Relaxed structures: Ti6CoS2

Shear strain was applied to Ti6CoS2 between [0001] and [1-100]. The strain is the decrease of the right angle between them, in hundredths of a radian. Indices refer to the conventional cell of the ordered crystal (P-62m). Only the atoms relaxed in the strained cells.

Ti6CoS2 (P-62m), +1.8% shear strain between [0001] and [1-100], relaxed in r2SCAN (VASP):
{"group": "C2", "cell": {"a": 11.656, "b": 6.729, "c": 3.303, "beta": 91.03}, "sites": [["Co", "2a", 0, 0.9999, 0], ["S", "4c", 0.1667, 0.5, 0.5], ["Ti", "2a", 0, 0.4179, 0], ["Ti", "2b", 0, 0.747, 0.5], ["Ti", "4c", 0.1265, 0.1265, 0.5001], ["Ti", "4c", 0.209, 0.791, 0.9982]]}

Ti6CoS2 (P-62m), +1.8% shear strain between [0001] and [1-100], relaxed in PBEsol (GPAW):
{"group": "C2", "cell": {"a": 11.557, "b": 6.672, "c": 3.264, "beta": 91.03}, "sites": [["Co", "2a", 0, 0.9999, 0], ["S", "4c", 0.1667, 0.5, 0.5], ["Ti", "2a", 0, 0.4178, 0], ["Ti", "2b", 0, 0.7454, 0.5], ["Ti", "4c", 0.1273, 0.1273, 0.5003], ["Ti", "4c", 0.2089, 0.7911, 0.998]]}

Ti6CoS2 (P-62m), +3.6% shear strain between [0001] and [1-100], relaxed in r2SCAN (VASP):
{"group": "C2", "cell": {"a": 11.657, "b": 6.729, "c": 3.303, "beta": 92.06}, "sites": [["Co", "2a", 0, 0.9998, 0], ["S", "4c", 0.1668, 0.5001, 0.5], ["Ti", "2a", 0, 0.4178, 0], ["Ti", "2b", 0, 0.7469, 0.5], ["Ti", "4c", 0.1265, 0.1265, 0.5002], ["Ti", "4c", 0.209, 0.7911, 0.9965]]}

Ti6CoS2 (P-62m), +3.6% shear strain between [0001] and [1-100], relaxed in PBEsol (GPAW):
{"group": "C2", "cell": {"a": 11.558, "b": 6.672, "c": 3.264, "beta": 92.06}, "sites": [["Co", "2a", 0, 0.9998, 0], ["S", "4c", 0.1668, 0.5001, 0.5], ["Ti", "2a", 0, 0.4176, 0], ["Ti", "2b", 0, 0.7453, 0.5], ["Ti", "4c", 0.1273, 0.1274, 0.5007], ["Ti", "4c", 0.2089, 0.7912, 0.996]]}

Ti6CoS2 (P-62m), +5.4% shear strain between [0001] and [1-100], relaxed in r2SCAN (VASP):
{"group": "C2", "cell": {"a": 11.66, "b": 6.729, "c": 3.304, "beta": 93.09}, "sites": [["Co", "2a", 0, 0.9995, 0], ["S", "4c", 0.1669, 0.5003, 0.4999], ["Ti", "2a", 0, 0.4175, 0], ["Ti", "2b", 0, 0.7468, 0.5], ["Ti", "4c", 0.1265, 0.1266, 0.5003], ["Ti", "4c", 0.2089, 0.7912, 0.9947]]}

Ti6CoS2 (P-62m), +5.4% shear strain between [0001] and [1-100], relaxed in PBEsol (GPAW):
{"group": "C2", "cell": {"a": 11.561, "b": 6.672, "c": 3.265, "beta": 93.09}, "sites": [["Co", "2a", 0, 0.9996, 0], ["S", "4c", 0.1669, 0.5003, 0.4999], ["Ti", "2a", 0, 0.4173, 0], ["Ti", "2b", 0, 0.7451, 0.5], ["Ti", "4c", 0.1273, 0.1275, 0.5011], ["Ti", "4c", 0.2089, 0.7913, 0.994]]}
